Relaxed structures: CoNi3Si4

One point defect at a time was put into CoNi3Si4: Si vacancy (next to 1 Co, 6 Ni and 6 Si); Ni-on-Si antisite (next to 2 Co, 5 Ni and 6 Si); Si-on-Ni antisite. The perfect cell has 32 atoms. Its lattice was held, and the atoms relaxed.

CoNi3Si4 (R3), relaxed in r2SCAN:
{"group": "R3", "cell": {"a": 6.288, "c": 7.639}, "sites": [["Co", "3a", 0, 0, 0.3508], ["Ni", "9b", 0.1017, 0.6991, 0.5493], ["Si", "3a", 0, 0, 0.6509], ["Si", "9b", 0.0396, 0.27, 0.1168]]}

A neutral Ni-on-Si antisite (next to 2 Co, 5 Ni and 6 Si) in CoNi3Si4 (R3), 32-atom cell, relaxed in r2SCAN:
32
Lattice="0 0 7.6386 -6.2883 3.6305 -2.5462 0 -7.2611 -2.5462" pbc="T T T"
Si -4.678 -3.806 -4.04
Si -6.276 0.043 -2.666
Si -3.187 -5.324 -2.608
Si -0.602 -5.812 -1.686
Ni -4.09 -3.098 -1.675
Si -1.707 -2.109 -1.655
Si -3.747 -0.476 -1.635
Ni -5.728 -1.367 -0.88
Ni -5.361 1.266 -0.901
Ni -2.115 -4.245 -0.846
Si -6.135 -3.595 -0.214
Co -3.084 -1.753 0.253
Si -3.743 -3.924 0.769
Si -1.593 -5.687 0.927
Si -0.967 -1.233 0.857
Si -4.716 -0.24 0.88
Ni -1.574 -3.469 1.624
Ni -5.362 -2.364 1.647
Ni -2.526 0.407 1.637
Ni -4.718 1.866 1.693
Si -3.151 -1.811 2.464
Co -0.135 -0.03 2.629
Si -0.995 -4.927 3.421
Si -0.575 -2.139 3.436
Si -4.13 0.586 3.487
Ni -2.406 -3.269 4.088
Ni -4.747 -1.563 4.121
Ni -2.225 -0.554 4.208
Ni -5.615 2.26 4.215
Co -0.028 -3.631 5.242
Co -3.174 1.782 5.284
Ni -1.524 0.128 6.663

A neutral Ni-on-Si antisite (next to 2 Co, 5 Ni and 6 Si) in CoNi3Si4 (R3), 32-atom cell, relaxed in PBEsol:
32
Lattice="0 0 7.6464 -6.2912 3.6322 -2.5488 0 -7.2645 -2.5488" pbc="T T T"
Si -4.68 -3.809 -4.048
Si -6.28 0.04 -2.667
Si -3.192 -5.325 -2.606
Si -0.599 -5.813 -1.687
Ni -4.092 -3.099 -1.674
Si -1.711 -2.115 -1.661
Si -3.747 -0.475 -1.634
Ni -5.732 -1.371 -0.882
Ni -5.365 1.264 -0.903
Ni -2.115 -4.248 -0.847
Si -6.139 -3.6 -0.214
Co -3.084 -1.751 0.252
Si -3.742 -3.92 0.767
Si -1.594 -5.691 0.926
Si -0.968 -1.23 0.857
Si -4.72 -0.243 0.88
Ni -1.574 -3.47 1.626
Ni -2.529 0.409 1.638
Ni -5.366 -2.366 1.65
Ni -4.721 1.867 1.697
Si -3.152 -1.81 2.468
Co -0.133 -0.029 2.63
Si -0.997 -4.928 3.424
Si -0.573 -2.139 3.439
Si -4.134 0.588 3.491
Ni -2.409 -3.271 4.09
Ni -4.746 -1.564 4.129
Ni -2.225 -0.554 4.212
Ni -5.614 2.263 4.22
Co -0.028 -3.632 5.247
Co -3.176 1.78 5.293
Ni -1.522 0.125 6.667

A neutral Si-on-Ni antisite in CoNi3Si4 (R3), 32-atom cell, relaxed in r2SCAN:
32
Lattice="0 0 7.6386 -6.2883 3.6305 -2.5462 0 -7.2611 -2.5462" pbc="T T T"
Si -4.739 -3.883 -4.185
Ni -4.827 -1.687 -3.433
Si -0.643 -5.794 -1.691
Si -4.11 -3.041 -1.699
Si -1.608 -2.065 -1.656
Si -3.776 -0.403 -1.673
Ni -2.247 -4.169 -0.916
Ni -5.667 -1.406 -0.889
Ni -5.354 1.246 -0.91
Si -3.152 1.779 -0.154
Si -0.038 -3.617 -0.121
Si -6.069 -3.56 -0.05
Co -3.149 -1.808 0.156
Si -1.523 -5.501 0.81
Si -3.731 -3.98 0.924
Si -0.987 -1.238 0.909
Si -4.707 -0.199 0.887
Ni -2.527 0.389 1.639
Ni -4.675 2.002 1.648
Ni -1.583 -3.388 1.69
Ni -5.318 -2.328 1.694
Si -3.166 -1.781 2.501
Co -0.092 0.008 2.754
Si -0.967 -4.922 3.424
Si -0.581 -2.221 3.432
Si -4.181 0.481 3.417
Ni -2.549 -3.378 4.15
Si -2.005 -0.372 4.24
Ni -5.662 2.164 4.223
Co -3.093 1.68 5.148
Co -0.058 -3.618 5.212
Ni -1.542 0.154 6.709

A neutral Si-on-Ni antisite in CoNi3Si4 (R3), 32-atom cell, relaxed in PBEsol:
32
Lattice="0 0 7.6464 -6.2912 3.6322 -2.5488 0 -7.2645 -2.5488" pbc="T T T"
Si -4.737 -3.882 -4.189
Ni -4.828 -1.678 -3.436
Si -0.636 -5.797 -1.694
Si -4.113 -3.038 -1.703
Si -1.601 -2.071 -1.654
Si -3.778 -0.397 -1.672
Ni -2.249 -4.172 -0.917
Ni -5.675 -1.414 -0.893
Ni -5.355 1.244 -0.914
Si -3.154 1.784 -0.152
Si -0.039 -3.619 -0.117
Si -6.083 -3.571 -0.046
Co -3.148 -1.808 0.155
Si -1.534 -5.515 0.811
Si -3.73 -3.979 0.924
Si -0.992 -1.236 0.916
Si -4.712 -0.205 0.884
Ni -2.532 0.394 1.631
Ni -4.679 2.007 1.645
Ni -1.583 -3.392 1.693
Ni -5.317 -2.331 1.694
Si -3.167 -1.783 2.508
Co -0.084 0.009 2.752
Si -0.97 -4.928 3.423
Si -0.567 -2.225 3.433
Si -4.183 0.498 3.416
Ni -2.54 -3.376 4.16
Si -2.014 -0.394 4.241
Ni -5.667 2.167 4.232
Co -0.055 -3.625 5.217
Co -3.1 1.694 5.16
Ni -1.544 0.154 6.724
